Relaxed structures: Ti5In4Ga

In Ti5In4Ga, every Ga atom was replaced by Al, Si or Ge. Each began in the structure of Ti5In4Ga, and the atoms and the lattice relaxed within its symmetry.

Ti5In4Al (P4/mmm), relaxed in PBEsol (VASP):
{"group": "P4/mmm", "cell": {"a": 2.922, "c": 20.949}, "sites": [["Al", "1d", 0.5, 0.5, 0.5], ["In", "2h", 0.5, 0.5, 0.1016], ["In", "2h", 0.5, 0.5, 0.3059], ["Ti", "1a", 0, 0, 0], ["Ti", "2g", 0, 0, 0.2033], ["Ti", "2g", 0, 0, 0.41]]}

Ti5In4Si (P4/mmm), relaxed in PBEsol (VASP):
{"group": "P4/mmm", "cell": {"a": 2.912, "c": 20.701}, "sites": [["In", "2h", 0.5, 0.5, 0.1032], ["In", "2h", 0.5, 0.5, 0.311], ["Si", "1d", 0.5, 0.5, 0.5], ["Ti", "1a", 0, 0, 0], ["Ti", "2g", 0, 0, 0.2064], ["Ti", "2g", 0, 0, 0.4179]]}

Ti5In4Ge (P4/mmm), relaxed in PBEsol (VASP):
{"group": "P4/mmm", "cell": {"a": 2.935, "c": 20.664}, "sites": [["Ge", "1d", 0.5, 0.5, 0.5], ["In", "2h", 0.5, 0.5, 0.1027], ["In", "2h", 0.5, 0.5, 0.3093], ["Ti", "1a", 0, 0, 0], ["Ti", "2g", 0, 0, 0.2053], ["Ti", "2g", 0, 0, 0.4146]]}
